Ga2Al2BN5 (Imm2)

The starting structure is that of AlN (F-43m), with 1/5 of the Al replaced by B and 2/5 of the Al replaced by Ga in one ordered arrangement.

How was it computed?
The geometry is from r2SCAN (our DFT code, 500 eV cutoff) under symmetry constraints. Values from PBEsol (our DFT code) and the machine-learned potential PET-OMat-S follow a separate relaxation.

Computing times, on virtual CPUs of a shared AMD EPYC server
Method | k-points | One run
r2SCAN (our DFT code) | 8×8×8 | 84 s on 1 CPU
r2SCAN (VASP) | 8×8×8 | not given
PBEsol (our DFT code) | 8×8×8 | 45 s on 1 CPU
SCAN+rVV10 (VASP) | 8×8×8 | not given
LAK (VASP) | 8×8×8 | not given
DD-r2SCANH (our DFT code) | 5×5×5 | 69 s on 2 CPUs
HSE06 (our DFT code) | 4×4×4 | 62 s on 1 CPU
HSE06 (VASP) | 4×4×4 | not given
PET-OMat-S | n/a | under 1 s on 1 CPU
One run is the wall time to compute the 10-atom cell from scratch, at fixed geometry with those k-points, plus any analysis of its bands, orbitals and charges, which differs between methods. One run of DD-r2SCANH (our DFT code) leaves out the run for its permittivity. Semilocal runs correct the energies, forces and stresses of HSE06 (our DFT code) and HSE06 (VASP) for a coarse k-mesh, and a single run's time leaves them out.

The hardness isn't simulated, but is estimated as 0.151 times the shear modulus, by Teter's empirical rule. In tests on known covalent crystals, that was typically within 20% of the measured hardness, and at times 50% off. It leaves out the hardening of real samples by alloying, dopants and other defects.

What does the calculation predict?
Formation energy (eV/atom): r2SCAN gives −0.962, PBEsol gives −0.883, PET-OMat-S gives −0.834
Bulk modulus (GPa): PBEsol gives 218, PET-OMat-S gives 205
Vickers hardness estimate (GPa): PBEsol gives 18.6, PET-OMat-S gives 16.6
Shear modulus (GPa): PBEsol gives 123, PET-OMat-S gives 110

What is known of its stability?
At 0 K, PBEsol finds no imaginary vibration at the zone centre.

Where are the atoms?
The crystal is orthorhombic (Imm2). Its primitive cell in POSCAR format:
Ga2Al2BN5
1.0
-2.9999 0 0
0 -3.004 0
1.4999 1.502 10.8802
B N Al Ga
1 5 2 2
Direct
0.7987 0.7987 0.5974
0.5483 0.0483 0.0966
0.1585 0.6585 0.317
0.7605 0.2606 0.5211
0.3364 0.8364 0.6728
0.9464 0.4464 0.8929
0.9973 0.9973 0.9945
0.2092 0.2092 0.4184
0.6033 0.6033 0.2066
0.3913 0.3913 0.7826